Relaxed structures: AuAgIn

In AuAgIn, every Ag atom was replaced by Ni or Bi. Each began in the structure of AuAgIn, and the atoms and the lattice relaxed within its symmetry.

AuAgIn (F-43m), relaxed in r2SCAN (VASP):
{"group": "F-43m", "cell": {"a": 6.432}, "sites": [["Ag", "4a", 0, 0, 0], ["Au", "4c", 0.25, 0.25, 0.25], ["In", "4b", 0, 0, 0.5]]}

AuAgIn (F-43m), relaxed in LDA (GPAW):
{"group": "F-43m", "cell": {"a": 6.302}, "sites": [["Ag", "4a", 0, 0, 0], ["Au", "4c", 0.25, 0.25, 0.25], ["In", "4b", 0, 0, 0.5]]}

AuAgIn (F-43m), relaxed in BEEF-vdW (VASP):
{"group": "F-43m", "cell": {"a": 6.609}, "sites": [["Ag", "4a", 0, 0, 0], ["Au", "4c", 0.25, 0.25, 0.25], ["In", "4b", 0, 0, 0.5]]}

AuAgIn (F-43m), relaxed in rSCAN (VASP):
{"group": "F-43m", "cell": {"a": 6.432}, "sites": [["Ag", "4a", 0, 0, 0], ["Au", "4c", 0.25, 0.25, 0.25], ["In", "4b", 0, 0, 0.5]]}

AuAgIn (F-43m), relaxed in HSE06 (VASP):
{"group": "F-43m", "cell": {"a": 6.477}, "sites": [["Ag", "4a", 0, 0, 0], ["Au", "4c", 0.25, 0.25, 0.25], ["In", "4b", 0, 0, 0.5]]}

AuNiIn (F-43m), unstable to distortion according to a learned potential, relaxed in r2SCAN (VASP):
{"group": "F-43m", "cell": {"a": 6.139}, "sites": [["Au", "4c", 0.25, 0.25, 0.25], ["In", "4b", 0, 0, 0.5], ["Ni", "4a", 0, 0, 0]]}

AuNiIn (F-43m), unstable to distortion according to a learned potential, relaxed in PBEsol (VASP):
{"group": "F-43m", "cell": {"a": 6.098}, "sites": [["Au", "4c", 0.25, 0.25, 0.25], ["In", "4b", 0, 0, 0.5], ["Ni", "4a", 0, 0, 0]]}

AuNiIn (F-43m), unstable to distortion according to a learned potential, relaxed in LDA (GPAW):
{"group": "F-43m", "cell": {"a": 6.039}, "sites": [["Au", "4c", 0.25, 0.25, 0.25], ["In", "4b", 0, 0, 0.5], ["Ni", "4a", 0, 0, 0]]}

AuNiIn (F-43m), unstable to distortion according to a learned potential, relaxed in BEEF-vdW (VASP):
{"group": "F-43m", "cell": {"a": 6.273}, "sites": [["Au", "4c", 0.25, 0.25, 0.25], ["In", "4b", 0, 0, 0.5], ["Ni", "4a", 0, 0, 0]]}

AuNiIn (F-43m), unstable to distortion according to a learned potential, relaxed in rSCAN (VASP):
{"group": "F-43m", "cell": {"a": 6.138}, "sites": [["Au", "4c", 0.25, 0.25, 0.25], ["In", "4b", 0, 0, 0.5], ["Ni", "4a", 0, 0, 0]]}

AuNiIn (F-43m), unstable to distortion according to a learned potential, relaxed in HSE06 (VASP):
{"group": "F-43m", "cell": {"a": 6.145}, "sites": [["Au", "4c", 0.25, 0.25, 0.25], ["In", "4b", 0, 0, 0.5], ["Ni", "4a", 0, 0, 0]]}

AuBiIn (F-43m), relaxed in r2SCAN (VASP):
{"group": "F-43m", "cell": {"a": 6.841}, "sites": [["Au", "4c", 0.25, 0.25, 0.25], ["Bi", "4a", 0, 0, 0], ["In", "4b", 0, 0, 0.5]]}

AuBiIn (F-43m), relaxed in LDA (GPAW):
{"group": "F-43m", "cell": {"a": 6.715}, "sites": [["Au", "4c", 0.25, 0.25, 0.25], ["Bi", "4a", 0, 0, 0], ["In", "4b", 0, 0, 0.5]]}

AuBiIn (F-43m), relaxed in BEEF-vdW (VASP):
{"group": "F-43m", "cell": {"a": 7.003}, "sites": [["Au", "4c", 0.25, 0.25, 0.25], ["Bi", "4a", 0, 0, 0], ["In", "4b", 0, 0, 0.5]]}

AuBiIn (F-43m), relaxed in rSCAN (VASP):
{"group": "F-43m", "cell": {"a": 6.849}, "sites": [["Au", "4c", 0.25, 0.25, 0.25], ["Bi", "4a", 0, 0, 0], ["In", "4b", 0, 0, 0.5]]}

AuBiIn (F-43m), relaxed in HSE06 (VASP):
{"group": "F-43m", "cell": {"a": 6.834}, "sites": [["Au", "4c", 0.25, 0.25, 0.25], ["Bi", "4a", 0, 0, 0], ["In", "4b", 0, 0, 0.5]]}

AuNiIn (F-43m), held on the lattice of AuAgIn, spin-polarized, relaxed in r2SCAN (VASP):
{"group": "F-43m", "cell": {"a": 6.432}, "sites": [["Au", "4c", 0.25, 0.25, 0.25], ["In", "4b", 0, 0, 0.5], ["Ni", "4a", 0, 0, 0]]}

AuNiIn (F-43m), held on the lattice of AuAgIn, spin-polarized, relaxed in PBEsol (VASP):
{"group": "F-43m", "cell": {"a": 6.369}, "sites": [["Au", "4c", 0.25, 0.25, 0.25], ["In", "4b", 0, 0, 0.5], ["Ni", "4a", 0, 0, 0]]}

AuNiIn (F-43m), held on the lattice of AuAgIn, spin-polarized, relaxed in LDA (GPAW):
{"group": "F-43m", "cell": {"a": 6.302}, "sites": [["Au", "4c", 0.25, 0.25, 0.25], ["In", "4b", 0, 0, 0.5], ["Ni", "4a", 0, 0, 0]]}

AuNiIn (F-43m), held on the lattice of AuAgIn, spin-polarized, relaxed in BEEF-vdW (VASP):
{"group": "F-43m", "cell": {"a": 6.609}, "sites": [["Au", "4c", 0.25, 0.25, 0.25], ["In", "4b", 0, 0, 0.5], ["Ni", "4a", 0, 0, 0]]}

AuNiIn (F-43m), held on the lattice of AuAgIn, spin-polarized, relaxed in HSE06 (VASP):
{"group": "F-43m", "cell": {"a": 6.478}, "sites": [["Au", "4c", 0.25, 0.25, 0.25], ["In", "4b", 0, 0, 0.5], ["Ni", "4a", 0, 0, 0]]}
